Trigonal Ag5NiSn2 from first principles

Ag5NiSn2 was built from Cu5NiSn2 (R3m; itself made from Cu3Sn by substitution) by replacing Cu by Ag.

How was it computed?
The geometry is from r2SCAN (our DFT code, 500 eV cutoff) under symmetry constraints. Single-point runs followed with the hybrid HSE06 (our DFT code). Values from PBEsol (our DFT code) follow a separate relaxation.

Computing times, on virtual CPUs of a shared Intel Xeon server
Method | k-points | One run
r2SCAN (our DFT code) | 10×10×10 | 4.8 min on 1 CPU
r2SCAN (VASP) | 10×10×10 | not given
PBEsol (our DFT code) | 10×10×10 | 2.8 min on 1 CPU
OFR2 (VASP) | 10×10×10 | not given
r2SCAN (our DFT code, second run) | 10×10×10 | 3.1 min on 4 CPUs
HSE06 (our DFT code) | 8×8×8 | 2.8 min on 12 CPUs
PBEsol+DMFT (w2dynamics) | 8×8×8 | not given
One run is the wall time to compute the 8-atom cell from scratch, at fixed geometry with those k-points, plus any analysis of its bands, orbitals and charges, which differs between methods. DMFT's k-points and times are for primitive cells, which can have fewer atoms, and one run covers its bands and all the iterations of its loop.

A machine-learned potential finds that this structure, once disturbed, distorts and gains at least 14 meV per atom. The properties listed below are for a state with no moment on Ni. HSE06 tends to make a metal's bands too wide and its moments too large, so a GGA is often nearer to measurement. The density of states is a broadened average over interpolated bands, and can be 20% or more from the value at the Fermi level itself.

What does the calculation predict?
Formation energy (eV/atom): r2SCAN gives 0.087, PBEsol gives 0.013
Volume per atom (Å³): r2SCAN gives 17.78, PBEsol gives 17.25
Density of states at E_F (states/eV per atom): r2SCAN gives 0.34, HSE06 gives 0.27, PBEsol gives 0.36

It has no band gap in r2SCAN. It has none in HSE06 either. Dynamical mean-field theory (PBEsol+DMFT in w2dynamics; U = 8.5 eV and J = 0.93 eV on Ni d) describes the paramagnet at 600 K. Such results depend on U and J. The paramagnet is a Fermi liquid. It has a mass enhancement of 1.2 and no large unscreened d moment.

What is known of its stability?
At 0 K, the machine-learned potential PET-OMat-S finds it unstable, with imaginary vibration in a supercell of 64 atoms (down to 32i cm⁻¹). In r2SCAN it is unstable against its elements.

Where are the atoms?
data_Ag5NiSn2
_symmetry_space_group_name_H-M 'R3m'
_symmetry_Int_Tables_number 160
_cell_length_a 4.65
_cell_length_b 4.65
_cell_length_c 22.787
_cell_angle_alpha 90
_cell_angle_beta 90
_cell_angle_gamma 120
loop_
_atom_site_label
_atom_site_fract_x
_atom_site_fract_y
_atom_site_fract_z
Ni1 0 0 0.6265
Ag1 0 0 0.7446
Ag2 0 0 0.1233
Ag3 0 0 0.3785
Ag4 0 0 0.2544
Ag5 0 0 0.8706
Sn1 0 0 0.9932
Sn2 0 0 0.5089